Relaxed structures: TiTaMoRh

Films of TiTaMoRh with (110) faces were cut to different thicknesses. Each has the bulk's composition, and bare surfaces. The in-plane lattice was held at the bulk's, and all atoms relaxed.

TiTaMoRh (F-43m), relaxed in r2SCAN+SOC:
{"group": "F-43m", "cell": {"a": 6.298}, "sites": [["Mo", "4c", 0.25, 0.25, 0.25], ["Rh", "4d", 0.25, 0.25, 0.75], ["Ta", "4b", 0, 0, 0.5], ["Ti", "4a", 0, 0, 0]]}

The (110) surface of TiTaMoRh (F-43m), 4.4 Å film, relaxed in r2SCAN:
8
Lattice="6.299 0 0 0 4.4541 0 0 0 15.2124" pbc="T T F"
Rh 1.557 0 6.615
Mo 4.736 0 6.567
Ta 0.033 2.227 6.615
Ti 3.123 2.227 6.565
Ta 3.183 0 8.597
Ti 6.272 0 8.647
Mo 1.586 2.227 8.646
Rh 4.706 2.227 8.597

The (110) surface of TiTaMoRh (F-43m), 4.4 Å film, relaxed in PBEsol:
8
Lattice="6.2585 0 0 0 4.4254 0 0 0 15.2124" pbc="T T F"
Rh 1.546 0 6.609
Mo 4.705 0 6.585
Ta 0.029 2.213 6.613
Ti 3.108 2.213 6.575
Ta 3.158 0 8.599
Ti 6.237 0 8.638
Mo 1.575 2.213 8.627
Rh 4.675 2.213 8.603

The (110) surface of TiTaMoRh (F-43m), 4.4 Å film, relaxed in r2SCAN+SOC:
8
Lattice="6.2981 0 0 0 4.4534 0 0 0 15.2124" pbc="T T F"
Rh 1.554 0 6.617
Mo 4.738 0 6.565
Ta 0.033 2.227 6.614
Ti 3.122 2.227 6.563
Ta 3.182 0 8.598
Ti 6.271 0 8.649
Mo 1.589 2.227 8.648
Rh 4.703 2.227 8.596

The (110) surface of TiTaMoRh (F-43m), 6.6 Å film, relaxed in r2SCAN:
12
Lattice="6.299 0 0 0 4.4541 0 0 0 17.4247" pbc="T T F"
Mo 4.737 0 6.535
Ti 3.146 2.227 6.511
Rh 1.57 0 6.622
Ta 0.006 2.227 6.56
Ta 3.175 0 8.712
Ti 6.268 0 8.712
Mo 1.566 2.227 8.712
Rh 4.718 2.227 8.712
Rh 1.57 0 10.803
Mo 4.737 0 10.89
Ta 0.006 2.227 10.864
Ti 3.146 2.227 10.914

The (110) surface of TiTaMoRh (F-43m), 6.6 Å film, relaxed in PBEsol:
12
Lattice="6.2585 0 0 0 4.4254 0 0 0 17.4247" pbc="T T F"
Mo 4.708 0 6.549
Ti 3.126 2.213 6.527
Rh 1.559 0 6.63
Ta 0.006 2.213 6.573
Ta 3.157 0 8.712
Ti 6.223 0 8.712
Mo 1.558 2.213 8.712
Rh 4.687 2.213 8.712
Rh 1.559 0 10.795
Mo 4.708 0 10.876
Ta 0.006 2.213 10.852
Ti 3.126 2.213 10.898

The (110) surface of TiTaMoRh (F-43m), 6.6 Å film, relaxed in r2SCAN+SOC:
12
Lattice="6.2981 0 0 0 4.4534 0 0 0 17.4247" pbc="T T F"
Mo 4.736 0 6.534
Ti 3.146 2.227 6.511
Rh 1.568 0 6.623
Ta 0.007 2.227 6.559
Ta 3.175 0 8.712
Ti 6.268 0 8.712
Mo 1.567 2.227 8.712
Rh 4.717 2.227 8.712
Rh 1.568 0 10.802
Mo 4.736 0 10.891
Ta 0.007 2.227 10.865
Ti 3.146 2.227 10.914

The (110) surface of TiTaMoRh (F-43m), 8.8 Å film, relaxed in r2SCAN:
16
Lattice="6.299 0 0 0 4.4541 0 0 0 19.6371" pbc="T T F"
Mo 4.736 0 6.544
Ti 3.158 2.227 6.526
Rh 1.565 0 6.601
Ta 0.011 2.227 6.567
Ta 3.16 0 8.669
Ti 6.281 0 8.673
Mo 1.567 2.227 8.703
Rh 4.719 2.227 8.72
Rh 1.57 0 10.917
Mo 4.717 0 10.934
Ta 0.011 2.227 10.969
Ti 3.131 2.227 10.964
Rh 4.714 2.227 13.036
Ti 0.008 0 13.111
Ta 3.16 0 13.07
Mo 1.586 2.227 13.093

The (110) surface of TiTaMoRh (F-43m), 8.8 Å film, relaxed in PBEsol:
16
Lattice="6.2585 0 0 0 4.4254 0 0 0 19.6371" pbc="T T F"
Ti 3.139 2.213 6.549
Rh 1.555 0 6.615
Mo 4.706 0 6.566
Ta 0.008 2.213 6.584
Ta 3.141 0 8.679
Ti 6.238 0 8.68
Mo 1.558 2.213 8.708
Rh 4.689 2.213 8.733
Rh 1.56 0 10.904
Mo 4.687 0 10.929
Ta 0.011 2.213 10.958
Ti 3.109 2.213 10.957
Rh 4.684 2.213 13.022
Ti 0.01 0 13.088
Ta 3.137 0 13.053
Mo 1.576 2.213 13.071

The (110) surface of TiTaMoRh (F-43m), 8.8 Å film, relaxed in r2SCAN+SOC:
16
Lattice="6.2981 0 0 0 4.4534 0 0 0 19.6371" pbc="T T F"
Mo 4.736 0 6.542
Ti 3.156 2.227 6.525
Rh 1.563 0 6.602
Ta 0.01 2.227 6.566
Ta 3.16 0 8.669
Ti 6.28 0 8.674
Mo 1.568 2.227 8.704
Rh 4.718 2.227 8.72
Rh 1.569 0 10.917
Mo 4.717 0 10.933
Ta 0.011 2.227 10.968
Ti 3.131 2.227 10.963
Rh 4.712 2.227 13.035
Ti 0.007 0 13.113
Ta 3.159 0 13.071
Mo 1.587 2.227 13.095

The (110) surface of TiTaMoRh (F-43m), 11.1 Å film, relaxed in r2SCAN:
20
Lattice="6.299 0 0 0 4.4541 0 0 0 21.8495" pbc="T T F"
Mo 4.735 0 6.547
Ti 3.162 2.227 6.507
Rh 1.566 0 6.6
Ta 0.008 2.227 6.55
Ta 3.156 0 8.678
Ti 6.284 0 8.683
Mo 1.57 2.227 8.698
Rh 4.723 2.227 8.708
Rh 1.569 0 10.925
Mo 4.72 0 10.925
Ta 0.005 2.227 10.925
Ti 3.138 2.227 10.925
Rh 4.723 2.227 13.142
Ta 3.156 0 13.172
Ti 6.284 0 13.166
Mo 1.57 2.227 13.152
Rh 1.566 0 15.25
Mo 4.735 0 15.303
Ta 0.008 2.227 15.299
Ti 3.162 2.227 15.343

The (110) surface of TiTaMoRh (F-43m), 11.1 Å film, relaxed in PBEsol:
20
Lattice="6.2585 0 0 0 4.4254 0 0 0 21.8495" pbc="T T F"
Ti 3.143 2.213 6.538
Rh 1.556 0 6.62
Mo 4.705 0 6.58
Ta 0.008 2.213 6.575
Ta 3.135 0 8.696
Ti 6.241 0 8.697
Mo 1.56 2.213 8.709
Rh 4.692 2.213 8.726
Rh 1.562 0 10.925
Mo 4.691 0 10.925
Ta 0.005 2.213 10.925
Ti 3.121 2.213 10.925
Mo 1.56 2.213 13.141
Rh 4.692 2.213 13.124
Ta 3.135 0 13.153
Ti 6.241 0 13.152
Rh 1.556 0 15.229
Mo 4.705 0 15.27
Ta 0.008 2.213 15.275
Ti 3.143 2.213 15.311

The (110) surface of TiTaMoRh (F-43m), 11.1 Å film, relaxed in r2SCAN+SOC:
20
Lattice="6.2981 0 0 0 4.4534 0 0 0 21.8495" pbc="T T F"
Mo 4.735 0 6.545
Ta 0.008 2.227 6.55
Ti 3.16 2.227 6.506
Rh 1.565 0 6.601
Ta 3.156 0 8.678
Ti 6.283 0 8.684
Mo 1.57 2.227 8.699
Rh 4.722 2.227 8.707
Rh 1.569 0 10.925
Mo 4.719 0 10.925
Ta 0.004 2.227 10.925
Ti 3.137 2.227 10.925
Rh 4.722 2.227 13.143
Ta 3.156 0 13.171
Ti 6.283 0 13.166
Mo 1.57 2.227 13.151
Rh 1.565 0 15.249
Mo 4.735 0 15.305
Ta 0.008 2.227 15.3
Ti 3.16 2.227 15.344
